Relaxed structures: HfZrO4

One point defect at a time was put into HfZrO4: Zr vacancy; Hf-on-Zr antisite; Hf interstitial. The perfect cell has 24 atoms. Its lattice was held, and the atoms relaxed.

A neutral Zr vacancy in HfZrO4 (P-4m2), 24-atom cell, spin-polarized, relaxed in r2SCAN (VASP):
{"group": "I-4m2", "cell": {"a": 7.164, "c": 10.401}, "sites": [["Hf", "8g", 0.2472, 0.2472, 0], ["O", "8i", 0, 0.2133, 0.6113], ["O", "8i", 0, 0.2142, 0.1038], ["O", "8i", 0, 0.2666, 0.3734], ["O", "8i", 0, 0.2754, 0.866], ["Zr", "2d", 0, 0.5, 0.75], ["Zr", "4e", 0, 0, 0.2386]]}

A neutral Hf-on-Zr antisite in HfZrO4 (P-4m2), 24-atom cell, relaxed in r2SCAN (VASP):
{"group": "I-4m2", "cell": {"a": 7.164, "c": 10.401}, "sites": [["Hf", "2c", 0, 0.5, 0.25], ["Hf", "8g", 0.2498, 0.2498, 0], ["O", "8i", 0, 0.2477, 0.5971], ["O", "8i", 0, 0.25, 0.0974], ["O", "8i", 0, 0.2507, 0.8498], ["O", "8i", 0, 0.2525, 0.3484], ["Zr", "2d", 0, 0.5, 0.75], ["Zr", "4e", 0, 0, 0.2506]]}

A neutral Hf interstitial in HfZrO4 (P-4m2), 24-atom cell, relaxed in r2SCAN (VASP):
25
Lattice="0 7.1636 0 -7.1636 0 0 3.5818 3.5818 5.2004" pbc="T T T"
Zr -5.373 1.791 0.094
Hf -3.484 3.684 0.103
Hf -0.097 3.684 0.103
Hf -3.484 7.062 0.103
Hf -0.097 7.062 0.103
O -1.791 3.488 1.264
O -5.373 3.7 1.255
O -5.373 7.046 1.255
O -1.791 7.257 1.264
O -3.528 5.373 1.498
O -0.053 5.373 1.498
O -3.661 1.791 1.574
O 0.079 1.791 1.574
Zr -1.791 5.373 2.605
Zr 1.791 5.373 2.698
Zr -1.791 8.954 2.703
Hf 1.791 8.954 2.816
O 1.791 3.509 3.891
O -1.791 3.631 3.863
O -1.791 7.114 3.863
O 1.791 7.236 3.891
O -3.521 8.954 4.13
O -0.06 8.954 4.13
O -3.709 5.373 4.162
O 0.127 5.373 4.162

A neutral Hf interstitial in HfZrO4 (P-4m2), 24-atom cell, relaxed in PBEsol (VASP):
25
Lattice="0 7.1383 0 -7.1383 0 0 3.5692 3.5692 5.154" pbc="T T T"
Zr -5.354 1.785 0.096
Hf -3.469 3.672 0.102
Hf -0.1 3.672 0.102
Hf -3.469 7.035 0.102
Hf -0.1 7.035 0.102
O -1.785 3.508 1.307
O -5.354 3.637 1.308
O -5.354 7.07 1.308
O -1.785 7.199 1.307
O -3.537 5.354 1.44
O -0.032 5.354 1.44
O -3.622 1.785 1.493
O 0.053 1.785 1.493
Zr -1.785 5.354 2.574
Zr 1.785 5.354 2.677
Zr -1.785 8.923 2.679
Hf 1.785 8.923 2.793
O 1.785 3.518 3.904
O -1.785 3.601 3.89
O -1.785 7.107 3.89
O 1.785 7.189 3.904
O -3.536 8.923 4.038
O -0.033 8.923 4.038
O -3.648 5.354 4.064
O 0.079 5.354 4.064
